Relaxed structures: Al2SeS

Sheets with different numbers of (0001) layers were taken from layered Al2SeS, stacked as in the bulk. Indices refer to the conventional cell of the ordered crystal (R3m). Each sheet stands free in vacuum, and its atoms and in-plane lattice relaxed.

Al2SeS (R3m), relaxed in PBE+D3(BJ) (GPAW):
{"group": "R3m", "cell": {"a": 3.638, "c": 23.951}, "sites": [["Al", "3a", 0, 0, 0.0557], ["Al", "3a", 0, 0, 0.9485], ["S", "3a", 0, 0, 0.7654], ["Se", "3a", 0, 0, 0.5644]]}

A sheet of Al2SeS (R3m), 1 layer, relaxed in PBE+D3(BJ) (GPAW):
4
Lattice="3.6401 0 0 -1.82 3.1524 0 0 0 17.8114" pbc="T T F"
S 1.82 1.051 6.492
Al 0 0 7.526
Al 0 0 10.097
Se 1.82 1.051 11.318

A sheet of Al2SeS (R3m), 2 layers, relaxed in PBE+D3(BJ) (GPAW):
8
Lattice="3.6387 0 0 -1.8194 3.1512 0 0 0 25.8064" pbc="T T F"
S 1.819 1.05 6.487
Al 0 0 7.521
Al 0 0 10.092
Se 1.819 1.05 11.311
S 0 0 14.496
Al 0 2.101 15.526
Al 0 2.101 18.096
Se 0 0 19.318

A sheet of Al2SeS (R3m), 4 layers, relaxed in PBE+D3(BJ) (GPAW):
16
Lattice="3.6386 0 0 -1.8193 3.1511 0 0 0 41.7966" pbc="T T F"
S 1.819 1.05 6.501
Al 0 0 7.536
Al 0 0 10.106
Se 1.819 1.05 11.325
S 0 0 14.501
Al 0 2.101 15.53
Al 0 2.101 18.098
Se 0 0 19.317
S 0 2.101 22.481
Al 1.819 1.05 23.51
Al 1.819 1.05 26.078
Se 0 2.101 27.297
S 1.819 1.05 30.471
Al 0 0 31.501
Al 0 0 34.07
Se 1.819 1.05 35.292
